LaPtGaSi (Cmcm)

LaPtGaSi was derived from LaPtGeSi (Cmcm) by replacing Ge by Ga.

r2SCAN: meta-GGA DFT (our DFT code), gave the structure
PBEsol: plane-wave DFT (our DFT code), relaxed for itself
PET-OMat-S: machine-learned potential, relaxed for itself
BEEF-vdW: plane-wave DFT (VASP), relaxed for itself

Computing times, on virtual CPUs of a shared AMD EPYC server
Method | k-points | One run
r2SCAN (our DFT code) | 9×9×9 | 1.8 min on 1 CPU
r2SCAN (VASP) | 9×9×9 | not given
PBEsol (our DFT code) | 9×9×9 | 87 s on 1 CPU
BEEF-vdW (VASP) | 9×9×9 | not given
HSE06 (our DFT code) | 7×7×7 | 53 s on 8 CPUs
PET-OMat-S | n/a | under 1 s on 1 CPU
One run is the wall time to compute the 8-atom cell from scratch, at fixed geometry with those k-points, plus any analysis of its bands, orbitals and charges, which differs between methods.

BEEF-vdW is a GGA with nonlocal correlation for dispersion forces, fitted with surface chemistry in mind. The density of states is a broadened average over interpolated bands, and can be 20% or more from the value at the Fermi level itself.

The crystal is orthorhombic (Cmcm). Its primitive cell in POSCAR format:
LaPtGaSi
1.0
4.3755 0 0
0 0 4.3361
2.1878 -8.6682 0
Si Ga La Pt
2 2 2 2
Direct
0.7502 0.75 0.4996
0.2498 0.25 0.5004
0.4619 0.75 0.0763
0.5381 0.25 0.9237
0.1117 0.75 0.7766
0.8883 0.25 0.2234
0.3152 0.75 0.3697
0.6848 0.25 0.6303

At 0 K, PBEsol finds no imaginary vibration at the zone centre.

Property | r2SCAN | PBEsol | PET-OMat-S | BEEF-vdW
Formation energy (eV/atom) | −1.074 | −1.022 | −0.992 | −0.938
Volume per atom (Å³) | 20.56 | 20.07 | 20.85 | 21.00
Bulk modulus (GPa) | n/a | 111 | 95 | n/a
Density of states at E_F (states/eV per atom) | 0.40 | 0.45 | n/a | 0.48
Shear modulus (GPa) | n/a | 56 | 44 | n/a
Debye temperature from elasticity (K) | n/a | 306 | 274 | n/a
Highest phonon at Γ (cm⁻¹) | n/a | 337 | 318 | n/a

It has no band gap in r2SCAN. It has none in HSE06 either.